Mg3HfTi2N6 (C2/m)

The starting structure is a calculated one from the Alexandria database (agm004623559).

HSE06: hybrid DFT (our DFT code), gave the structure
r2SCAN: meta-GGA DFT (our DFT code), relaxed for itself
r2SCAN+SOC: meta-GGA DFT (our DFT code), at the HSE06 geometry

Computing times, on virtual CPUs of a shared AMD EPYC server
Method | k-points | One run
HSE06 (our DFT code) | 6×6×5 | 60 s on 4 CPUs
HSE06 (VASP) | 3×3×3 | not given
r2SCAN (our DFT code) | 6×6×5 | 56 s on 1 CPU
r2SCAN+SOC (our DFT code) | 6×6×5 | 99 s on 4 CPUs
r2SCAN-L (VASP) | 6×6×5 | not given
HSEsol (our DFT code) | 3×3×3 | 54 s on 1 CPU
One run is the wall time to compute the 12-atom cell from scratch, at fixed geometry with those k-points, plus any analysis of its bands, orbitals and charges, which differs between methods. Semilocal runs correct the energies, forces and stresses of HSE06 (VASP) and HSEsol (our DFT code) for a coarse k-mesh, and a single run's time leaves them out.

{"space_group": "C2/m (No. 12)", "abc_angstrom": [5.305, 9.194, 5.322], "angles": [90, 109.35, 90], "sites": [["N", "4i", 0.2335, 0, 0.7322], ["N", "8j", 0.2515, 0.1719, 0.2701], ["Mg", "2a", 0, 0, 0], ["Mg", "4g", 0, 0.3307, 0], ["Ti", "4h", 0, 0.1667, 0.5], ["Hf", "2d", 0, 0.5, 0.5]]}

Hf has 6 N at 2.16 Å; Mg has 6 N at 2.17 to 2.26 Å; Ti has 6 N at 2.09 to 2.10 Å.

At 0 K, PBEsol in our DFT code finds no imaginary vibration at the zone centre.

Property | Method and value
Band gap (eV) | HSE06 gives 1.54, r2SCAN gives 0.86, r2SCAN+SOC gives 0.86
Formation energy (eV/atom) | HSE06 gives −1.457, r2SCAN gives −1.584
Volume per atom (Å³) | HSE06 gives 10.20, r2SCAN gives 10.27
Harmonic-mean hole mass (m_e) | r2SCAN gives 0.44

In HSE06 the gap is indirect; the valence edge is mainly N p. LDA in the program VASP disagrees on the band gap, giving 0.47 eV.